Relaxed structures: GeSi2N4

In GeSi2N4, one N atom in 16 (site 4 of 4) was replaced by C, O or S. All runs used one cell of 28 atoms, in which the atoms and the lattice relaxed.

C substituting for N (site 4 of 4) in GeSi2N4 (R3m), 1 in 16, spin-polarized, relaxed in PBE (Quantum ESPRESSO):
28
Lattice="2.8117 4.8701 0 2.8117 -4.8701 0 -2.8117 1.6234 -9.3139" pbc="T T T"
Ge 0 0 -8.743
Si 0 3.247 -8.139
N 1.35 -0.779 -7.485
N 0 1.558 -7.485
C 2.812 1.623 -7.47
N 1.462 4.091 -7.485
Si 0 -1.623 -6.372
Si -1.406 0.812 -6.372
Si 1.406 0.812 -6.372
N 1.304 -2.494 -5.322
N 0 0 -5.322
N 2.812 0.118 -5.322
N 1.508 2.376 -5.322
Ge 2.812 -1.623 -4.651
Ge 2.812 1.623 -4.062
Si 0 0 -3.454
N 2.812 -1.623 -2.77
N 1.465 0.846 -2.827
N 4.159 0.846 -2.827
N 2.812 3.179 -2.827
Si 1.414 -2.43 -1.75
Si 2.812 -0.01 -1.75
Si 1.397 2.44 -1.75
N 2.812 -3.115 -0.713
N 1.52 -0.878 -0.713
N 4.103 -0.878 -0.713
N 2.812 1.623 -0.674
Ge 0 0 -0.056

O substituting for N (site 4 of 4) in GeSi2N4 (R3m), 1 in 16, relaxed in PBE (Quantum ESPRESSO):
28
Lattice="2.8084 4.8643 0 2.8084 -4.8643 0 -2.8084 1.6214 -9.3931" pbc="T T T"
Ge 0 0 -8.82
Si 0 3.243 -8.197
N 1.344 -0.776 -7.532
N 0 1.551 -7.532
N 1.465 4.089 -7.532
O 2.808 1.621 -7.292
Si 0 -1.601 -6.398
Si -1.387 0.801 -6.398
Si 1.387 0.801 -6.398
N 1.305 -2.49 -5.384
N 0 0 -5.354
N 2.808 0.115 -5.384
N 1.504 2.375 -5.384
Ge 0 3.243 -4.696
Ge 2.808 1.621 -4.106
Si 0 0 -3.471
N 1.465 0.846 -2.866
N 4.152 0.846 -2.866
N 2.808 3.173 -2.866
N 2.808 -1.621 -2.812
Si 1.411 -2.428 -1.782
Si 2.808 -0.008 -1.782
Si 1.397 2.436 -1.782
N 2.808 -3.1 -0.756
N 1.528 -0.882 -0.756
N 4.089 -0.882 -0.756
N 2.808 1.621 -0.694
Ge 0 0 -0.166

S substituting for N (site 4 of 4) in GeSi2N4 (R3m), 1 in 16, relaxed in PBE (Quantum ESPRESSO):
28
Lattice="2.8625 4.958 0 2.8625 -4.958 0 -2.8625 1.6527 -9.3653" pbc="T T T"
Ge 0 0 -8.734
Si 0 3.305 -8.117
S 2.863 1.653 -7.71
N 1.357 -0.784 -7.45
N 0 1.567 -7.45
N 1.505 4.174 -7.45
Si 0 -1.581 -6.332
Si -1.369 0.79 -6.332
Si 1.369 0.79 -6.332
N 1.314 -2.547 -5.353
N 2.863 0.136 -5.353
N 1.549 2.411 -5.353
N 0 0 -5.269
Ge 0 3.305 -4.702
Ge 2.863 1.653 -4.072
Si 0 0 -3.355
N 2.863 -1.653 -2.826
N 1.502 0.867 -2.818
N 4.223 0.867 -2.818
N 2.863 3.223 -2.818
Si 1.451 -2.467 -1.761
Si 2.863 -0.023 -1.761
Si 1.411 2.491 -1.761
N 2.863 -3.111 -0.729
N 1.599 -0.923 -0.729
N 4.126 -0.923 -0.729
Ge 0 0 -0.658
N 2.863 1.653 -0.635
